Magnetic moments of NdFe6SnGe5 (Cmcm)

The starting structure is that of YFe6Ge6 (Cmcm), with Y replaced by Nd, and the Ge on one of its sites replaced by Sn.

Method
VASP relaxed the atoms and the lattice in PBE, with PBE PAW potentials (Fe_pv, Ge_d, Sn_d, Nd_3), a 520 eV cutoff, Gaussian smearing of 0.1 eV and 4×4×5 k-points along the computed cell's own vectors. The spins are collinear and spin–orbit coupling is left out, so no moment has an orbital part. An atom's moment is the part within a sphere round it, so the atoms' moments needn't add up to the cell's. In a test, such moments on V to Ni lay typically 0.2 to 0.4 μB from measured ordered moments. In a test, a search of spin orders like the one below ended with antiparallel spins for three in four known antiferromagnets, and with parallel ones for seven in eight ferromagnets.

Computing times, on virtual CPUs of a shared server
Method | k-points | Work | Runs | Total CPU time
PBE (VASP) | 4×4×5 | 1 cell of 26 atoms, relaxed | 4 | 7.7 h
A total includes any relaxation, mostly from another method's geometry, and further runs for band edges, spin states, other properties or references, whose cells and meshes can differ.

The 4f electrons of Nd are frozen in the core, as in Nd³⁺, so no computed moment includes theirs. By Hund's rules the free ion has 3.27 μB, from spin and orbit together, and a crystal's field can lower that. The PBE formation energy is against the pure elements, each relaxed by the same method, and has no fitted corrections. In a test on known compounds, such values lay typically 0.05 eV per atom from measured enthalpies, and over 0.18 in one case of ten. It doesn't show whether the crystal is stable against other compounds.

Structure
The crystal is orthorhombic (Cmcm). Its 26-atom cell in JSON:
{"lattice_angstrom": [[4.1924, -8.9964, 0.0], [4.1924, 8.9964, 0.0], [0.0, 0.0, 5.1928]], "species": ["Fe", "Fe", "Fe", "Fe", "Fe", "Fe", "Fe", "Fe", "Fe", "Fe", "Fe", "Fe", "Ge", "Ge", "Ge", "Ge", "Ge", "Ge", "Ge", "Ge", "Ge", "Ge", "Sn", "Sn", "Nd", "Nd"], "fractional": [[0.5, 0.0, 0.5], [0.0, 0.5, 0.5], [0.5, 0.0, 0.0], [0.0, 0.5, 0.0], [0.7625, 0.7625, 0.5], [0.7625, 0.7625, 0.0], [0.2375, 0.2375, 0.5], [0.2375, 0.2375, 0.0], [0.6285, 0.8845, 0.75], [0.8845, 0.6285, 0.25], [0.3715, 0.1155, 0.25], [0.1155, 0.3715, 0.75], [0.9571, 0.0429, 0.75], [0.0429, 0.9571, 0.25], [0.785, 0.215, 0.75], [0.215, 0.785, 0.25], [0.2954, 0.7046, 0.75], [0.7046, 0.2954, 0.25], [0.5289, 0.7792, 0.25], [0.7792, 0.5289, 0.75], [0.4711, 0.2208, 0.75], [0.2208, 0.4711, 0.25], [0.4574, 0.5426, 0.75], [0.5426, 0.4574, 0.25], [0.872, 0.128, 0.25], [0.128, 0.872, 0.75]]}

Spin moments in μB, without the 4f electrons of Nd, in the same order of atoms:
PBE: 2.14 2.14 2.14 2.14 2.05 2.05 2.05 2.05 2.12 2.12 2.12 2.12 −0.08 −0.08 −0.07 −0.07 −0.06 −0.06 −0.06 −0.06 −0.06 −0.06 −0.07 −0.07 −0.09 −0.09

Results
Property | Method and value
Net spin moment of the 26-atom cell, without the 4f electrons of Nd | PBE gives 23.78 μB
Formation energy | PBE gives −0.211 eV/atom
Volume | PBE gives 15.07 Å³ per atom

In PBE the state given has parallel spins, and no gap or one of under 0.1 eV. Its spins started with sizes of 3 μB on Fe. The crystal was first relaxed from a start with parallel spins, and two other patterns of signs were then tried at that geometry. The first state is the one given. The nearest other had antiparallel spins that don't cancel, with a net moment of 16.49 μB for this cell, and lay 30 meV per atom of Fe above it. An order that wasn't tried may lie lower. The relaxation kept the symmetry of the atoms and their starting spins. Any distortions of under 0.02 Å were then averaged out.